Crystal record: Cs2BiSbTe4 (Pm)

This crystal was built from RbSbTe2 (R3m) by replacing Rb by Cs, then making a 1 + 1 superlattice of Sb and Bi (10-10) planes (on the ordered crystal's own axes).

VASP relaxed the cell in HSE06, with PBE PAW potentials (Sb_GW, Te_GW, Cs_sv, Bi_d), a 450 eV cutoff, Gaussian smearing of 0.02 eV, 25% exact exchange screened at 0.2 1/Å, and energies, forces and stresses corrected to twice the k-points along each axis by r2SCAN's change. A copy was also relaxed with r2SCAN (VASP) and the machine-learned potential PET-OMat-S.

Computing times, on virtual CPUs of a shared Intel Xeon server
Method | k-points | One run
HSE06 (VASP) | 4×2×2 | not given
r2SCAN (VASP) | 5×3×3 | not given
MS2 (GPAW) | 5×3×3 | 5.7 min on 4 CPUs
rMS-RPBEl (VASP) | 5×3×3 | not given
DD-RSH-CAM (VASP) | 3×2×2 | not given
PET-OMat-S | n/a | under 1 s on 1 CPU
One run is the wall time to compute the 8-atom cell from scratch, at fixed geometry with those k-points, plus any analysis of its bands, orbitals and charges, which differs between methods. One run of DD-RSH-CAM (VASP) leaves out the run for its permittivity. Semilocal runs correct the energies, forces and stresses of HSE06 (VASP) for a coarse k-mesh, and a single run's time leaves them out.

Spin-orbit coupling is left out of the properties listed below, though the crystal holds Bi, Sb and Te. The HSE06 k-mesh is coarse, which can put its gap about 0.05 eV off.

The crystal is monoclinic (Pm). Its primitive cell in extended XYZ format, in Å:
8
Lattice="-4.5554 0 0 0 0.0004 -7.8894 0 -8.9515 -2.6293" pbc="T T T"
Cs 0 -8.921 -2.626
Cs -2.278 -0.035 -3.953
Bi 0 -4.434 -2.628
Sb -2.278 -4.47 -6.567
Te 0 -2.781 -5.31
Te -2.278 -2.741 -1.266
Te 0 -6.145 -7.84
Te -2.278 -6.154 -3.995

Property | HSE06 | r2SCAN | PET-OMat-S
Band gap (eV) | 1.16 | 0.97 | n/a
Formation energy (eV/atom) | −0.618 | −0.669 | −0.576
Volume per atom (Å³) | 40.21 | 40.72 | 41.44
Bulk modulus (GPa) | n/a | n/a | 24
Harmonic-mean electron mass (m_e) | 0.161 | 0.168 | n/a

In HSE06 the gap is indirect; the conduction edge is mainly Sb p, Bi p and Te s. All-electron LDA in the program FLEUR disagrees on the band gap, giving 0.65 eV. PBEsol+D3(BJ) in the program GPAW disagrees on the band gap, giving 0.67 eV.

At 0 K, PET-OMat-S finds no imaginary vibration in a supercell of 32 atoms.